Relaxed structures: Ba2SrSeO6

In Ba2SrSeO6, one O atom in 24 was replaced by P or S. All runs used one cell of 40 atoms, in which the atoms and the lattice relaxed.

Ba2SrSeO6 (Fm-3m), relaxed in LDA (our DFT code):
{"group": "Fm-3m", "cell": {"a": 8.243}, "sites": [["Ba", "8c", 0.25, 0.25, 0.25], ["O", "24e", 0, 0, 0.2818], ["Se", "4b", 0, 0, 0.5], ["Sr", "4a", 0, 0, 0]]}

P substituting for O in Ba2SrSeO6 (Fm-3m), 1 in 24, spin-polarized, relaxed in r2SCAN (our DFT code):
{"group": "P4mm", "cell": {"a": 8.411, "c": 8.69}, "sites": [["Ba", "4d", 0.2361, 0.2361, 0.2347], ["Ba", "4d", 0.2493, 0.2493, 0.7472], ["O", "1a", 0, 0, 0.2735], ["O", "1a", 0, 0, 0.7032], ["O", "1b", 0.5, 0.5, 0.7372], ["O", "2c", 0, 0.5, 0.2101], ["O", "2c", 0, 0.5, 0.7862], ["O", "4e", 0, 0.2146, 0.4888], ["O", "4e", 0, 0.2821, 0.9984], ["O", "4f", 0.2141, 0.5, 0.9968], ["O", "4f", 0.2806, 0.5, 0.5389], ["P", "1b", 0.5, 0.5, 0.2891], ["Se", "1a", 0, 0, 0.4919], ["Se", "1b", 0.5, 0.5, 0.5382], ["Se", "2c", 0, 0.5, 0.9961], ["Sr", "1a", 0, 0, 0.9822], ["Sr", "1b", 0.5, 0.5, 0.9882], ["Sr", "2c", 0, 0.5, 0.4964]]}

P substituting for O in Ba2SrSeO6 (Fm-3m), 1 in 24, spin-polarized, relaxed in PBEsol (VASP):
{"group": "P4mm", "cell": {"a": 8.374, "c": 8.652}, "sites": [["Ba", "4d", 0.2358, 0.2358, 0.2334], ["Ba", "4d", 0.25, 0.25, 0.7466], ["O", "1a", 0, 0, 0.2701], ["O", "1a", 0, 0, 0.7034], ["O", "1b", 0.5, 0.5, 0.7404], ["O", "2c", 0, 0.5, 0.2119], ["O", "2c", 0, 0.5, 0.7847], ["O", "4e", 0, 0.2164, 0.4868], ["O", "4e", 0, 0.2806, 0.999], ["O", "4f", 0.2161, 0.5, 0.9975], ["O", "4f", 0.2787, 0.5, 0.5413], ["P", "1b", 0.5, 0.5, 0.2897], ["Se", "1a", 0, 0, 0.4902], ["Se", "1b", 0.5, 0.5, 0.5392], ["Se", "2c", 0, 0.5, 0.9965], ["Sr", "1a", 0, 0, 0.9805], ["Sr", "1b", 0.5, 0.5, 0.9907], ["Sr", "2c", 0, 0.5, 0.4956]]}

P substituting for O in Ba2SrSeO6 (Fm-3m), 1 in 24, spin-polarized, relaxed in LDA (our DFT code):
{"group": "P4mm", "cell": {"a": 8.275, "c": 8.537}, "sites": [["Ba", "4d", 0.2362, 0.2362, 0.2349], ["Ba", "4d", 0.2493, 0.2493, 0.7468], ["O", "1a", 0, 0, 0.2714], ["O", "1a", 0, 0, 0.7051], ["O", "1b", 0.5, 0.5, 0.7386], ["O", "2c", 0, 0.5, 0.2122], ["O", "2c", 0, 0.5, 0.7841], ["O", "4e", 0, 0.2166, 0.4884], ["O", "4e", 0, 0.2805, 0.9989], ["O", "4f", 0.2163, 0.5, 0.9972], ["O", "4f", 0.2783, 0.5, 0.539], ["P", "1b", 0.5, 0.5, 0.2868], ["Se", "1a", 0, 0, 0.4916], ["Se", "1b", 0.5, 0.5, 0.5373], ["Se", "2c", 0, 0.5, 0.9964], ["Sr", "1a", 0, 0, 0.9823], ["Sr", "1b", 0.5, 0.5, 0.9886], ["Sr", "2c", 0, 0.5, 0.4959]]}

P substituting for O in Ba2SrSeO6 (Fm-3m), 1 in 24, spin-polarized, relaxed in r2SCAN+D4 (our DFT code):
{"group": "P4mm", "cell": {"a": 8.39, "c": 8.663}, "sites": [["Ba", "4d", 0.2363, 0.2363, 0.2353], ["Ba", "4d", 0.2491, 0.2491, 0.7472], ["O", "1a", 0, 0, 0.2738], ["O", "1a", 0, 0, 0.7039], ["O", "1b", 0.5, 0.5, 0.7367], ["O", "2c", 0, 0.5, 0.2105], ["O", "2c", 0, 0.5, 0.7858], ["O", "4e", 0, 0.2149, 0.4892], ["O", "4e", 0, 0.282, 0.9984], ["O", "4f", 0.2144, 0.5, 0.9968], ["O", "4f", 0.2803, 0.5, 0.5379], ["P", "1b", 0.5, 0.5, 0.2882], ["Se", "1a", 0, 0, 0.4922], ["Se", "1b", 0.5, 0.5, 0.5374], ["Se", "2c", 0, 0.5, 0.9962], ["Sr", "1a", 0, 0, 0.9828], ["Sr", "1b", 0.5, 0.5, 0.9877], ["Sr", "2c", 0, 0.5, 0.4964]]}

S substituting for O in Ba2SrSeO6 (Fm-3m), 1 in 24, relaxed in r2SCAN (our DFT code):
{"group": "P4mm", "cell": {"a": 8.39, "c": 8.665}, "sites": [["Ba", "4d", 0.2394, 0.2394, 0.2383], ["Ba", "4d", 0.2488, 0.2488, 0.748], ["O", "1a", 0, 0, 0.277], ["O", "1a", 0, 0, 0.706], ["O", "1b", 0.5, 0.5, 0.7337], ["O", "2c", 0, 0.5, 0.2112], ["O", "2c", 0, 0.5, 0.7853], ["O", "4e", 0, 0.2152, 0.4916], ["O", "4e", 0, 0.2823, 0.9988], ["O", "4f", 0.2143, 0.5, 0.9966], ["O", "4f", 0.283, 0.5, 0.5318], ["S", "1b", 0.5, 0.5, 0.281], ["Se", "1a", 0, 0, 0.4934], ["Se", "1b", 0.5, 0.5, 0.5339], ["Se", "2c", 0, 0.5, 0.9965], ["Sr", "1a", 0, 0, 0.987], ["Sr", "1b", 0.5, 0.5, 0.9859], ["Sr", "2c", 0, 0.5, 0.4977]]}

S substituting for O in Ba2SrSeO6 (Fm-3m), 1 in 24, relaxed in PBEsol (VASP):
{"group": "P4mm", "cell": {"a": 8.355, "c": 8.624}, "sites": [["Ba", "4d", 0.2389, 0.2389, 0.2371], ["Ba", "4d", 0.2495, 0.2495, 0.7473], ["O", "1a", 0, 0, 0.2736], ["O", "1a", 0, 0, 0.7063], ["O", "1b", 0.5, 0.5, 0.7366], ["O", "2c", 0, 0.5, 0.2132], ["O", "2c", 0, 0.5, 0.7838], ["O", "4e", 0, 0.217, 0.4899], ["O", "4e", 0, 0.2807, 0.9995], ["O", "4f", 0.2163, 0.5, 0.9973], ["O", "4f", 0.2811, 0.5, 0.5338], ["S", "1b", 0.5, 0.5, 0.282], ["Se", "1a", 0, 0, 0.492], ["Se", "1b", 0.5, 0.5, 0.5346], ["Se", "2c", 0, 0.5, 0.9969], ["Sr", "1a", 0, 0, 0.9853], ["Sr", "1b", 0.5, 0.5, 0.988], ["Sr", "2c", 0, 0.5, 0.4971]]}

S substituting for O in Ba2SrSeO6 (Fm-3m), 1 in 24, relaxed in LDA (our DFT code):
{"group": "P4mm", "cell": {"a": 8.255, "c": 8.511}, "sites": [["Ba", "4d", 0.2393, 0.2393, 0.2386], ["Ba", "4d", 0.2489, 0.2489, 0.7477], ["O", "1a", 0, 0, 0.2748], ["O", "1a", 0, 0, 0.708], ["O", "1b", 0.5, 0.5, 0.7348], ["O", "2c", 0, 0.5, 0.2135], ["O", "2c", 0, 0.5, 0.7833], ["O", "4e", 0, 0.2172, 0.4914], ["O", "4e", 0, 0.2806, 0.9993], ["O", "4f", 0.2165, 0.5, 0.997], ["O", "4f", 0.2807, 0.5, 0.5315], ["S", "1b", 0.5, 0.5, 0.2794], ["Se", "1a", 0, 0, 0.4932], ["Se", "1b", 0.5, 0.5, 0.5326], ["Se", "2c", 0, 0.5, 0.9969], ["Sr", "1a", 0, 0, 0.9871], ["Sr", "1b", 0.5, 0.5, 0.986], ["Sr", "2c", 0, 0.5, 0.4974]]}

S substituting for O in Ba2SrSeO6 (Fm-3m), 1 in 24, relaxed in r2SCAN+D4 (our DFT code):
{"group": "P4mm", "cell": {"a": 8.369, "c": 8.639}, "sites": [["Ba", "4d", 0.2395, 0.2395, 0.2387], ["Ba", "4d", 0.2487, 0.2487, 0.748], ["O", "1a", 0, 0, 0.2771], ["O", "1a", 0, 0, 0.7066], ["O", "1b", 0.5, 0.5, 0.7332], ["O", "2c", 0, 0.5, 0.2116], ["O", "2c", 0, 0.5, 0.785], ["O", "4e", 0, 0.2155, 0.492], ["O", "4e", 0, 0.2822, 0.9988], ["O", "4f", 0.2146, 0.5, 0.9966], ["O", "4f", 0.2827, 0.5, 0.5311], ["S", "1b", 0.5, 0.5, 0.2803], ["Se", "1a", 0, 0, 0.4937], ["Se", "1b", 0.5, 0.5, 0.5332], ["Se", "2c", 0, 0.5, 0.9966], ["Sr", "1a", 0, 0, 0.9875], ["Sr", "1b", 0.5, 0.5, 0.9854], ["Sr", "2c", 0, 0.5, 0.4977]]}

S substituting for O in Ba2SrSeO6 (Fm-3m), 1 in 24, relaxed in HSE06 (our DFT code):
{"group": "P4mm", "cell": {"a": 8.364, "c": 8.656}, "sites": [["Ba", "4d", 0.2388, 0.2388, 0.2363], ["Ba", "4d", 0.2494, 0.2494, 0.7478], ["O", "1a", 0, 0, 0.277], ["O", "1a", 0, 0, 0.703], ["O", "1b", 0.5, 0.5, 0.7358], ["O", "2c", 0, 0.5, 0.2096], ["O", "2c", 0, 0.5, 0.787], ["O", "4e", 0, 0.2144, 0.4899], ["O", "4e", 0, 0.2832, 0.9989], ["O", "4f", 0.2133, 0.5, 0.9968], ["O", "4f", 0.2842, 0.5, 0.5347], ["S", "1b", 0.5, 0.5, 0.2839], ["Se", "1a", 0, 0, 0.4919], ["Se", "1b", 0.5, 0.5, 0.5367], ["Se", "2c", 0, 0.5, 0.9966], ["Sr", "1a", 0, 0, 0.9847], ["Sr", "1b", 0.5, 0.5, 0.9881], ["Sr", "2c", 0, 0.5, 0.4975]]}
